Crystal record: IrCuZn2 (P4/mmm)

IrCuZn2 was modelled from CoCuZn2 (P4/mmm; itself made from NiZn by substitution) by replacing Co by Ir.

Method
PBE: plane-wave DFT (VASP), gave the structure
PET-OMat-S: machine-learned potential, relaxed for itself

Computing times, on virtual CPUs of a shared server
Method | k-points | One run
PBE (VASP) | 14×14×6 | 91 s on 1 CPU
TPSS (VASP) | 14×14×6 | 2.8 min on 4 CPUs
PET-OMat-S | n/a | under 1 s on 1 CPU
One run is the wall time to compute the 4-atom cell from scratch, at fixed geometry with those k-points, plus any analysis of its bands, orbitals and charges, which differs between methods.

The cell's proportions changed by 26% as it relaxed. The density of states is a broadened average over interpolated bands, and can be 20% or more from the value at the Fermi level itself. The Fermi velocity is from interpolated bands, which at times puts it 10 to 20% too low.

Properties
Property | PBE | PET-OMat-S
Formation energy (eV/atom) | −0.132 | −0.156
Volume per atom (Å³) | 13.55 | 13.48
Bulk modulus (GPa) | n/a | 152
Density of states at E_F (states/eV per atom) | 0.31 | n/a
Mean Fermi velocity (10⁵ m/s) | 7.0 | n/a

It has no band gap in PBE.

Stability
At 0 K, PET-OMat-S finds a vibration that is very soft or unstable.

Structure
{"space_group": "P4/mmm (No. 123)", "abc_angstrom": [3.079, 3.079, 5.715], "angles": [90, 90, 90], "sites": [["Ir", "1a", 0, 0, 0], ["Cu", "1b", 0, 0, 0.5], ["Zn", "2h", 0.5, 0.5, 0.255]]}